Relaxed structures: Ta4FePt

Films of Ta4FePt with (101) faces were cut to different thicknesses. Each has the bulk's composition, and bare surfaces. The in-plane lattice was held at the bulk's, and all atoms relaxed.

The (101) surface of Ta4FePt (P4/mcc), 3.9 Å film, relaxed in r2SCAN:
12
Lattice="6.2074 0 0 0 8.0616 0 0 0 15.7821" pbc="T T F"
Ta 5.53 3.252 6.741
Pt 3.098 1.72 6.768
Ta 1.837 7.236 6.876
Fe 5.963 5.759 7.065
Ta 2.134 4.214 7.2
Ta 5.209 0.001 7.395
Ta 0.999 1.526 8.388
Ta 4.073 5.375 8.582
Fe 0.245 3.829 8.717
Ta 4.37 2.352 8.906
Ta 0.677 6.336 9.041
Pt 3.109 7.868 9.015

The (101) surface of Ta4FePt (P4/mcc), 3.9 Å film, relaxed in PBEsol:
12
Lattice="6.1819 0 0 0 8.0167 0 0 0 15.7821" pbc="T T F"
Pt 3.023 1.682 6.744
Ta 5.467 3.209 6.779
Ta 1.914 7.111 6.904
Fe 5.906 5.729 7.06
Ta 2.13 4.162 7.211
Ta 5.207 0.043 7.344
Ta 0.975 1.475 8.438
Ta 4.052 5.373 8.571
Fe 0.276 3.805 8.722
Ta 4.268 2.424 8.878
Ta 0.715 6.326 9.003
Pt 3.159 7.853 9.038

The (101) surface of Ta4FePt (P4/mcc), 5.9 Å film, relaxed in r2SCAN:
18
Lattice="6.2074 0 0 0 8.0616 0 0 0 17.75" pbc="T T F"
Pt 3.178 1.654 6.72
Ta 1.817 7.198 6.703
Ta 5.236 3.504 6.784
Fe 0.134 5.63 6.962
Ta 2.116 4.107 7.402
Ta 5.304 7.927 7.39
Ta 0.935 1.557 8.473
Ta 4.123 5.501 8.602
Fe 0.038 3.977 8.875
Pt 3.086 8.008 8.875
Ta 4.123 2.453 9.148
Ta 0.935 6.398 9.277
Ta 2.116 3.848 10.348
Ta 5.304 0.027 10.36
Fe 0.134 2.324 10.788
Ta 1.817 0.756 11.047
Ta 5.236 4.45 10.966
Pt 3.178 6.3 11.029

The (101) surface of Ta4FePt (P4/mcc), 5.9 Å film, relaxed in PBEsol:
18
Lattice="6.1819 0 0 0 8.0167 0 0 0 17.75" pbc="T T F"
Pt 3.156 1.618 6.738
Ta 1.833 7.133 6.723
Ta 5.195 3.441 6.805
Fe 0.128 5.572 6.964
Ta 2.108 4.062 7.407
Ta 5.289 7.876 7.391
Ta 0.927 1.54 8.469
Ta 4.104 5.469 8.583
Fe 0.049 3.955 8.875
Pt 3.079 7.963 8.875
Ta 4.104 2.441 9.167
Ta 0.927 6.37 9.281
Ta 2.108 3.848 10.342
Ta 5.289 0.034 10.359
Fe 0.128 2.338 10.785
Ta 5.195 4.469 10.945
Ta 1.833 0.777 11.027
Pt 3.156 6.292 11.012

The (101) surface of Ta4FePt (P4/mcc), 7.9 Å film, relaxed in r2SCAN:
24
Lattice="6.2074 0 0 0 8.0616 0 0 0 19.7178" pbc="T T F"
Ta 1.732 7.345 6.64
Pt 3.134 1.712 6.784
Ta 5.195 3.457 6.777
Fe 0.076 5.686 6.946
Ta 2.017 4.123 7.405
Ta 5.266 7.97 7.376
Ta 0.919 1.554 8.54
Ta 4.15 5.428 8.609
Fe 0.002 3.878 8.805
Pt 3.074 7.925 8.762
Ta 0.893 6.322 9.212
Ta 4.11 2.401 9.265
Ta 2.097 3.92 10.453
Ta 5.314 8.06 10.506
Fe 6.205 2.442 10.913
Pt 3.133 6.458 10.956
Ta 2.057 0.892 11.109
Ta 5.288 4.767 11.178
Ta 4.191 2.198 12.313
Ta 0.941 6.412 12.342
Fe 6.131 0.635 12.772
Ta 1.012 2.864 12.94
Pt 3.074 4.609 12.934
Ta 4.476 7.037 13.078

The (101) surface of Ta4FePt (P4/mcc), 7.9 Å film, relaxed in PBEsol:
24
Lattice="6.1819 0 0 0 8.0167 0 0 0 19.7178" pbc="T T F"
Ta 1.761 7.251 6.666
Pt 3.112 1.67 6.803
Ta 5.176 3.404 6.805
Fe 0.085 5.623 6.955
Ta 2.027 4.077 7.428
Ta 5.255 7.916 7.36
Ta 0.912 1.52 8.557
Ta 4.142 5.409 8.597
Fe 0.01 3.856 8.823
Pt 3.076 7.896 8.79
Ta 0.892 6.293 9.226
Ta 4.096 2.392 9.27
Ta 2.086 3.894 10.448
Ta 5.29 8.01 10.492
Fe 6.171 2.43 10.895
Pt 3.105 6.406 10.927
Ta 2.04 0.876 11.121
Ta 5.269 4.765 11.161
Ta 4.155 2.208 12.29
Ta 0.927 6.386 12.358
Fe 6.097 0.663 12.763
Ta 1.006 2.881 12.913
Pt 3.069 4.616 12.915
Ta 4.42 7.051 13.052
